Y3MgTl2 (P-3m1)

Y3MgTl2 was built from YTl (Pm-3m) by replacing 33.3% of the Tl by Mg in an ordered pattern.

Method
Quantum ESPRESSO relaxed the cell in PBEsol, with GBRV 1.5 ultrasoft PBEsol pseudopotentials, cutoffs of 45 Ry for the orbitals and 360 Ry for the density, and Gaussian smearing of 0.1 eV. A copy was also relaxed with the machine-learned potential PET-OMAD-S.

Computing times, on virtual CPUs of a shared Intel Xeon server
Method | k-points | One run
PBEsol (Quantum ESPRESSO) | 8×8×5 | 2.8 min on 2 CPUs
LAK (VASP) | 8×8×5 | not given
PET-OMAD-S | n/a | under 1 s on 1 CPU
One run is the wall time to compute the 6-atom cell from scratch, at fixed geometry with those k-points, plus any analysis of its bands, orbitals and charges, which differs between methods.

The thermal expansion is from quasi-harmonic theory to first order, for the perfect crystal. Against 85 measured crystals, PBEsol's mean coefficient was typically 8% off in insulators and 12% in metals, mostly too low, and one time in ten a quarter off or more. The phonons were computed in supercells, with k-meshes of their own and a smearing of 0.3 eV. The learned potential's expansion is only a rough guide: typically 10% off PBEsol's, and at times a third or more. A metal's electrons add a small part, which the learned potential leaves out. The heat capacity is that of harmonic phonons and any free electrons at the static lattice, with the work of expansion. Against 97 measured crystals, PBEsol's heat capacity was typically 1.5% off, and one time in ten 5% or more.

Properties
Method | Formation energy (eV/atom) | Volume per atom (Å³) | Mean linear thermal expansion coefficient at 300 K (10⁻⁶/K) | Heat capacity at constant pressure at 300 K (J/(K·mol of atoms))
PBEsol | −0.395 | 25.90 | 14.0 | 25.2
PET-OMAD-S | −0.404 | 25.96 | 15.4 | 24.8

It has no band gap in PBEsol, and the states at the Fermi level are mainly Y d.

Stability
At 0 K, PBEsol finds no imaginary vibration at the zone centre. Its PBEsol energy of mixing from YTl and YMg in the Pm-3m structure is −52 meV/atom.

Structure
The crystal is trigonal (P-3m1). Its primitive cell in JSON:
{"lattice_angstrom": [[3.7123, 0.0, 3.7123], [0.0, 3.7123, 3.7123], [-3.7585, -3.7585, 3.7585]], "species": ["Y", "Y", "Y", "Mg", "Tl", "Tl"], "fractional": [[0.3333, 0.3333, 0.8045], [0.6667, 0.6667, 0.1955], [0.0, 0.0, 0.5], [0.0, 0.0, 0.0], [0.3333, 0.3333, 0.295], [0.6667, 0.6667, 0.705]]}